Computed properties of In4Bi3SbS4 (P1)

This crystal was built from InSbS (C2/m) by replacing 75% of the Sb by Bi in an ordered pattern.

Method
Structure relaxed by r2SCAN+D3(BJ) in our DFT code. Also run on that structure: G0W0@PBEsol (VASP).

Computing times, on virtual CPUs of a shared AMD EPYC server
Method | k-points | One run
r2SCAN+D3(BJ) (our DFT code) | 5×4×4 | 4.1 min on 1 CPU
r2SCAN+rVV10 (our DFT code) | 5×4×4 | 62 s on 2 CPUs
HSE06+D3(BJ) (our DFT code) | 3×2×2 | 2.5 min on 1 CPU
G0W0@PBEsol (VASP) | 3×2×2 | not given
evGW0@r2SCAN (VASP) | 2×2×2 | not given
One run is the wall time to compute the 12-atom cell from scratch, at fixed geometry with those k-points, plus any analysis of its bands, orbitals and charges, which differs between methods. Semilocal runs correct the energies, forces and stresses of HSE06+D3(BJ) (our DFT code) for a coarse k-mesh, and a single run's time leaves them out.

The G0W0@PBEsol k-mesh misses a band edge, which was reached by a step of 0.14 eV along the r2SCAN+D3(BJ) bands. Spin-orbit coupling is left out of the properties listed below, though the crystal holds Bi and Sb. The formation energy's elemental references include the S8 molecule.

Structure
The crystal is triclinic (P1). Its primitive cell in extended XYZ format, in Å:
12
Lattice="6.1826 -2.0287 -0.0639 3.0147 2.0294 7.1431 -0.0005 -8.1164 0" pbc="T T T"
S 4.436 -8.102 0.812
S 4.432 -4.072 0.806
S 4.806 0.006 6.269
S 4.786 -4.063 6.266
In 1.847 -8.116 0.699
In 1.846 -4.058 0.683
In 7.389 0.002 6.399
In 7.368 -4.06 6.377
Bi 6.628 -2.023 3.123
Bi 6.648 -6.093 3.116
Bi 2.565 -6.094 3.962
Sb 2.431 -2.023 3.963

Properties
Band gap (eV): r2SCAN+D3(BJ) gives 1.02, G0W0@PBEsol gives 1.21
Formation energy (eV/atom): r2SCAN+D3(BJ) gives −0.474
Volume per atom (Å³): r2SCAN+D3(BJ) gives 30.00

In r2SCAN+D3(BJ) the gap is direct in this ordered cell; the valence edge is mainly Bi p. The self-consistent evGW0@r2SCAN in the program VASP gives a band gap of 1.49 eV. rVV10 in our DFT code disagrees on the band gap, giving 0.41 eV. Local-orbital LDA in the program GPAW disagrees on the band gap, giving 0.61 eV.

Stability
At 0 K, r2SCAN+D3(BJ) finds no imaginary vibration at the zone centre.